Sn3SSe3Te2 (P3m1)

This crystal was derived from Zr3SSe3Te2 (P3m1; itself made from ZrSe2 by substitution) by replacing Zr by Sn.

How was it computed?
r2SCAN+D3(BJ): meta-GGA DFT (our DFT code), gave the structure
HSE06+D3(BJ): hybrid DFT (our DFT code), relaxed for itself
rVV10: plane-wave DFT (our DFT code), relaxed for itself

Computing times, on virtual CPUs of a shared AMD EPYC server
Method | k-points | One run
r2SCAN+D3(BJ) (our DFT code) | 10×10×2 | 2.2 min on 1 CPU
rVV10 (our DFT code) | 10×10×2 | 57 s on 1 CPU
r2SCAN (our DFT code) | 10×10×2 | 59 s on 1 CPU
HSE06+D3(BJ) (our DFT code) | 10×10×2 | 79 s on 8 CPUs
One run is the wall time to compute the 9-atom cell from scratch, at fixed geometry with those k-points, plus any analysis of its bands, orbitals and charges, which differs between methods.

The formation energy's elemental references include the S8 molecule. HSE06+D3(BJ) (our DFT code): In tests on layered crystals, this functional made a layer's own lattice about 1% too small, and put the layers about 3% too close. HSE06+D3(BJ) tends to make a metal's bands too wide and its moments too large, so a GGA is often nearer to measurement. The density of states is a broadened average over interpolated bands, and can be 20% or more from the value at the Fermi level itself. A review of the runs doubts the density of states from HSE06+D3(BJ) (our DFT code), as the average over energy may be far from the value at the Fermi level itself, and can even change the other way.

Where are the atoms?
The crystal is trigonal (P3m1). Its primitive cell in fractional coordinates:
a, b, c = 3.886, 3.886, 19.074 Å; α, β, γ = 90°, 90°, 120°
S 0.3333 0.6667 0.7453
Se 0.6667 0.3333 0.2431
Se 0.3333 0.6667 0.0878
Se 0.6667 0.3333 0.5906
Sn 0 0 0.0058
Sn 0 0 0.3249
Sn 0 0 0.6718
Te 0.3333 0.6667 0.421
Te 0.6667 0.3333 0.9098

What does the calculation predict?
Property | Method and value
Formation energy (eV/atom) | r2SCAN+D3(BJ) gives −0.324, HSE06+D3(BJ) gives −0.330, rVV10 gives −0.225
Volume per atom (Å³) | r2SCAN+D3(BJ) gives 27.72, HSE06+D3(BJ) gives 25.84, rVV10 gives 28.38
Bulk modulus (GPa) | rVV10 gives 31
Density of states at E_F (states/eV per atom) | r2SCAN+D3(BJ) gives 0.20, HSE06+D3(BJ) gives 0.10, rVV10 gives 0.37

It has no band gap in r2SCAN+D3(BJ), and the states at the Fermi level are mainly Te p and Se p. It has none in HSE06+D3(BJ) either. BEEF-vdW in the program VASP disagrees on the volume per atom, giving 30.80 Å³.

What is known of its stability?
At 0 K, r2SCAN+D3(BJ) finds no imaginary vibration at the zone centre.